Relaxed structures: Sn4S7Se

Biaxial strain was applied to Sn4S7Se in the (0001) plane. Positive strain is tensile. The atoms and the rest of the lattice relaxed, so that the only stress is the imposed one.

Sn4S7Se (P3m1), -1.2% biaxial strain in the (0001) plane, relaxed in PBE+D3(BJ) (VASP):
{"group": "P3m1", "cell": {"a": 3.645, "c": 23.549}, "sites": [["S", "1b", "1/3", "2/3", 0.0614], ["S", "1b", "1/3", "2/3", 0.5662], ["S", "1b", "1/3", "2/3", 0.8139], ["S", "1c", "2/3", "1/3", 0.1821], ["S", "1c", "2/3", "1/3", 0.4399], ["S", "1c", "2/3", "1/3", 0.6877], ["S", "1c", "2/3", "1/3", 0.9352], ["Se", "1b", "1/3", "2/3", 0.3156], ["Sn", "1a", 0, 0, 0.2455], ["Sn", "1a", 0, 0, 0.5032], ["Sn", "1a", 0, 0, 0.7509], ["Sn", "1a", 0, 0, 0.9983]]}

Sn4S7Se (P3m1), +1.2% biaxial strain in the (0001) plane, relaxed in PBE+D3(BJ) (VASP):
{"group": "P3m1", "cell": {"a": 3.733, "c": 23.037}, "sites": [["S", "1b", "1/3", "2/3", 0.0613], ["S", "1b", "1/3", "2/3", 0.5666], ["S", "1b", "1/3", "2/3", 0.814], ["S", "1c", "2/3", "1/3", 0.1817], ["S", "1c", "2/3", "1/3", 0.4402], ["S", "1c", "2/3", "1/3", 0.6877], ["S", "1c", "2/3", "1/3", 0.935], ["Se", "1b", "1/3", "2/3", 0.3156], ["Sn", "1a", 0, 0, 0.2452], ["Sn", "1a", 0, 0, 0.5035], ["Sn", "1a", 0, 0, 0.7509], ["Sn", "1a", 0, 0, 0.9982]]}

Sn4S7Se (P3m1), +2.4% biaxial strain in the (0001) plane, relaxed in PBE+D3(BJ) (VASP):
{"group": "P3m1", "cell": {"a": 3.777, "c": 22.733}, "sites": [["S", "1b", "1/3", "2/3", 0.0614], ["S", "1b", "1/3", "2/3", 0.5669], ["S", "1b", "1/3", "2/3", 0.8143], ["S", "1c", "2/3", "1/3", 0.1813], ["S", "1c", "2/3", "1/3", 0.4402], ["S", "1c", "2/3", "1/3", 0.6877], ["S", "1c", "2/3", "1/3", 0.9348], ["Se", "1b", "1/3", "2/3", 0.3157], ["Sn", "1a", 0, 0, 0.245], ["Sn", "1a", 0, 0, 0.5037], ["Sn", "1a", 0, 0, 0.751], ["Sn", "1a", 0, 0, 0.9981]]}

Sn4S7Se (P3m1), +2.4% biaxial strain in the (0001) plane, other dimensions held, relaxed in PBE+D3(BJ) (VASP):
{"group": "P3m1", "cell": {"a": 3.777, "c": 23.305}, "sites": [["S", "1b", "1/3", "2/3", 0.0601], ["S", "1b", "1/3", "2/3", 0.5653], ["S", "1b", "1/3", "2/3", 0.8131], ["S", "1c", "2/3", "1/3", 0.1827], ["S", "1c", "2/3", "1/3", 0.4413], ["S", "1c", "2/3", "1/3", 0.6893], ["S", "1c", "2/3", "1/3", 0.9363], ["Se", "1b", "1/3", "2/3", 0.3141], ["Sn", "1a", 0, 0, 0.245], ["Sn", "1a", 0, 0, 0.5034], ["Sn", "1a", 0, 0, 0.7513], ["Sn", "1a", 0, 0, 0.9982]]}
